Relaxed structures: Y2NiGe

The outermost plane of Ni on both faces of a (010) film of Y2NiGe was replaced by Fe, Pd or Pt. The film has 16 atoms in its cell. They relaxed, at the in-plane lattice that an earlier step gave it.

A (010) film of Y2NiGe, about 8 Å thick (on the ordered crystal's own axes), relaxed in PBEsol:
16
Lattice="7.6556 -0.0002 0 -1.9972 5.3754 0 0 0 19.1311" pbc="T T F"
Ge 4.748 3.626 6.474
Y 2.927 1.342 6.581
Y 6.567 1.28 6.63
Ni 0.909 3.472 6.745
Ni 4.731 1.965 8.474
Y -0.906 4.215 8.544
Y 2.726 4.27 8.528
Ge 0.942 1.866 8.62
Ge 4.716 3.509 10.511
Y 2.932 1.105 10.604
Y 6.565 1.16 10.587
Ni 0.927 3.41 10.657
Ni 4.749 1.903 12.386
Y -0.909 4.095 12.501
Y 2.731 4.033 12.55
Ge 0.91 1.749 12.657

A (010) film of Y2NiGe, about 8 Å thick (on the ordered crystal's own axes), relaxed in r2SCAN:
16
Lattice="7.6556 -0.0002 0 -1.9972 5.3754 0 0 0 19.1311" pbc="T T F"
Ge 4.751 3.632 6.399
Y 2.93 1.346 6.523
Y 6.566 1.29 6.556
Ni 0.909 3.495 6.708
Ni 4.742 1.964 8.45
Y -0.917 4.208 8.518
Y 2.735 4.264 8.512
Ge 0.937 1.858 8.585
Ge 4.722 3.517 10.546
Y 2.924 1.111 10.619
Y 6.576 1.167 10.613
Ni 0.916 3.411 10.681
Ni 4.749 1.88 12.424
Y 2.729 4.029 12.608
Y -0.907 4.086 12.575
Ge 0.907 1.744 12.732

A (010) film of Y2NiGe, about 8 Å thick (on the ordered crystal's own axes), with Fe for the outermost Ni, spin-polarized, relaxed in PBEsol:
16
Lattice="7.6556 -0.0002 0 -1.9972 5.3754 0 0 0 19.1843" pbc="T T F"
Ge 4.768 3.609 6.455
Y 6.584 1.291 6.598
Y 2.897 1.383 6.586
Fe 0.907 3.332 6.756
Ni 4.758 1.977 8.485
Y -0.905 4.229 8.54
Y 2.738 4.295 8.515
Ge 0.931 1.903 8.659
Ge 4.728 3.472 10.525
Y 6.563 1.146 10.644
Y 2.92 1.08 10.67
Ni 0.9 3.399 10.7
Fe 4.752 2.043 12.428
Y 2.762 3.992 12.599
Y -0.925 4.085 12.586
Ge 0.89 1.766 12.729

A (010) film of Y2NiGe, about 8 Å thick (on the ordered crystal's own axes), with Fe for the outermost Ni, spin-polarized, relaxed in r2SCAN:
16
Lattice="7.6556 -0.0002 0 -1.9972 5.3754 0 0 0 19.1843" pbc="T T F"
Ge 4.777 3.559 6.415
Y 6.558 1.219 6.514
Fe 0.906 3.46 6.47
Y 2.951 1.316 6.565
Ge 0.898 1.924 8.543
Ni 4.784 1.943 8.508
Y -0.967 4.239 8.55
Y 2.79 4.254 8.572
Y 2.868 1.121 10.613
Y 6.625 1.136 10.634
Ge 4.76 3.451 10.641
Ni 0.875 3.433 10.677
Y 2.708 4.059 12.619
Fe 4.752 1.915 12.715
Y -0.9 4.156 12.671
Ge 0.881 1.816 12.77

A (010) film of Y2NiGe, about 8 Å thick (on the ordered crystal's own axes), with Pd for the outermost Ni, relaxed in PBEsol:
16
Lattice="7.6556 -0.0002 0 -1.9972 5.3754 0 0 0 19.1843" pbc="T T F"
Ge 4.761 3.632 6.509
Y 2.936 1.372 6.576
Pd 0.897 3.577 6.585
Y 6.552 1.265 6.659
Ni 4.722 1.952 8.498
Y -0.917 4.217 8.585
Y 2.736 4.269 8.561
Ge 0.945 1.854 8.65
Ge 4.713 3.522 10.534
Y 2.923 1.106 10.623
Y 6.575 1.158 10.6
Ni 0.936 3.423 10.686
Y -0.894 4.11 12.525
Pd 4.761 1.798 12.599
Y 2.723 4.003 12.609
Ge 0.897 1.743 12.675

A (010) film of Y2NiGe, about 8 Å thick (on the ordered crystal's own axes), with Pd for the outermost Ni, relaxed in r2SCAN:
16
Lattice="7.6556 -0.0002 0 -1.9972 5.3754 0 0 0 19.1843" pbc="T T F"
Ge 4.773 3.641 6.438
Y 2.934 1.4 6.511
Pd 0.891 3.626 6.522
Y 6.551 1.277 6.594
Ni 4.728 1.946 8.469
Y 2.741 4.264 8.537
Ge 0.945 1.836 8.629
Y -0.923 4.21 8.562
Y 2.918 1.111 10.647
Y 6.582 1.165 10.622
Ge 4.713 3.539 10.555
Ni 0.931 3.429 10.715
Y -0.892 4.098 12.59
Ge 0.886 1.734 12.746
Pd 4.768 1.749 12.662
Y 2.725 3.975 12.673

A (010) film of Y2NiGe, about 8 Å thick (on the ordered crystal's own axes), with Pt for the outermost Ni, relaxed in PBEsol:
16
Lattice="7.6556 -0.0002 0 -1.9972 5.3754 0 0 0 19.1843" pbc="T T F"
Y 2.901 1.38 6.537
Ge 4.753 3.648 6.502
Y 6.584 1.315 6.648
Pt 0.892 3.607 6.602
Ni 4.706 1.973 8.477
Y 2.721 4.277 8.526
Y -0.908 4.215 8.578
Ge 0.962 1.832 8.683
Ge 4.696 3.543 10.501
Y 6.566 1.16 10.607
Y 2.937 1.099 10.658
Ni 0.952 3.402 10.708
Y -0.925 4.06 12.536
Pt 4.766 1.768 12.582
Y 2.757 3.995 12.647
Ge 0.905 1.727 12.682

A (010) film of Y2NiGe, about 8 Å thick (on the ordered crystal's own axes), with Pt for the outermost Ni, relaxed in r2SCAN:
16
Lattice="7.6556 -0.0002 0 -1.9972 5.3754 0 0 0 19.1843" pbc="T T F"
Ge 4.757 3.661 6.427
Y 2.9 1.408 6.471
Pt 0.888 3.674 6.536
Y 6.581 1.335 6.585
Ni 4.709 1.97 8.446
Y 2.726 4.273 8.499
Y -0.917 4.209 8.552
Ge 0.963 1.814 8.662
Ge 4.696 3.561 10.522
Y 6.575 1.167 10.632
Y 2.933 1.102 10.685
Ni 0.95 3.405 10.739
Pt 4.77 1.701 12.648
Y -0.922 4.041 12.6
Y 2.759 3.967 12.714
Ge 0.901 1.714 12.758
